Relaxed structures: PrPd3S4

In PrPd3S4, one Pr atom in 4 was replaced by Y or Zr. All runs used one cell of 32 atoms, in which the atoms and the lattice relaxed.

PrPd3S4 (Pm-3n), spin-polarized, relaxed in PBEsol (VASP):
{"group": "Pm-3n", "cell": {"a": 6.62}, "sites": [["Pd", "6c", 0, 0.5, 0.25], ["Pr", "2a", 0, 0, 0], ["S", "8e", 0.25, 0.25, 0.25]]}

PrPd3S4 (Pm-3n), spin-polarized, relaxed in r2SCAN (VASP):
{"group": "Pm-3n", "cell": {"a": 6.724}, "sites": [["Pd", "6c", 0, 0.5, 0.25], ["Pr", "2a", 0, 0, 0], ["S", "8e", 0.25, 0.25, 0.25]]}

PrPd3S4 (Pm-3n), spin-polarized, relaxed in OFR2 (VASP):
{"group": "Pm-3n", "cell": {"a": 6.672}, "sites": [["Pd", "6c", 0, 0.5, 0.25], ["Pr", "2a", 0, 0, 0], ["S", "8e", 0.25, 0.25, 0.25]]}

Y substituting for Pr in PrPd3S4 (Pm-3n), 1 in 4, spin-polarized, relaxed in PBEsol (VASP):
{"group": "Fm-3", "cell": {"a": 13.232}, "sites": [["Pd", "48h", 0, 0.1265, 0.2503], ["Pr", "4b", 0, 0, 0.5], ["Pr", "8c", 0.25, 0.25, 0.25], ["S", "32f", 0.1235, 0.1235, 0.1235], ["S", "32f", 0.1252, 0.1252, 0.3748], ["Y", "4a", 0, 0, 0]]}
